Trigonal Sr3Zr2RuO9 from first principles

This crystal was modelled from Sr3Ti2RuO9 (P-3m1; itself made from SrTiO3 by substitution) by replacing Ti by Zr.

We optimised the atoms and lattice with plane-wave PBEsol, keeping the symmetry. For comparison we relaxed it with the machine-learned potential MACE-MPA-0 and r2SCAN.

Computing times, on virtual CPUs of a shared Intel Xeon (Granite Rapids) server
Method | k-points | Work | Runs | Total CPU time
PBEsol | 6×6×4 | 3 cells of 15 atoms, relaxed, with phonons and elastic constants | 186 | 17 h
r2SCAN | 6×6×4 | 3 cells of 15 atoms, relaxed, with phonons and elastic constants | 88 | 20 h
MACE-MPA-0 | n/a | 3 cells of 15 atoms, relaxed, some with phonons and elastic constants | 100 | 0.7 min
This crystal was computed as one of a series. A total includes any relaxation, mostly from another method's geometry, and further runs for band edges, spin states, other properties or references, whose cells and meshes can differ.

A machine-learned potential finds that this structure, once disturbed, distorts and gains at least 11 meV per atom. PBEsol often misses the gap of magnetic compounds like this one. The density of states is a broadened average over interpolated bands, and can be 20% or more from the value at the Fermi level itself. The spins were started parallel, and another order may lie lower.

The crystal is trigonal (P-3m1). Its primitive cell in POSCAR format:
Sr3Zr2RuO9
1.0
5.7251 0 0
-2.8625 4.9581 0
0 0 7.0143
O Zr Sr Ru
9 2 3 1
Direct
0.1623 0.3246 0.8402
0 0.5 0.5
0.1623 0.8377 0.8402
0.5 0 0.5
0.3246 0.1623 0.1598
0.5 0.5 0.5
0.8377 0.6754 0.1598
0.6754 0.8377 0.8402
0.8377 0.1623 0.1598
0.3333 0.6667 0.6738
0.6667 0.3333 0.3262
0.6667 0.3333 0.8358
0 0 0.5
0.3333 0.6667 0.1642
0 0 0

At 0 K, PBEsol finds it unstable, with imaginary vibration at the zone centre (down to 93i cm⁻¹).

Property | PBEsol | MACE-MPA-0 | r2SCAN
Formation energy (eV/atom) | −2.855 | −2.884 | n/a
Spin moment per atom (μB) | 0.13 | n/a | 0.13
Volume per atom (Å³) | 13.27 | 13.98 | 13.48
Bulk modulus (GPa) | 174 | n/a | 175
Density of states within 0.4 eV of E_F (states/eV per atom) | 0.21 | n/a | 0.18

It has no band gap in PBEsol, and the states at the Fermi level are mainly Ru d and O p.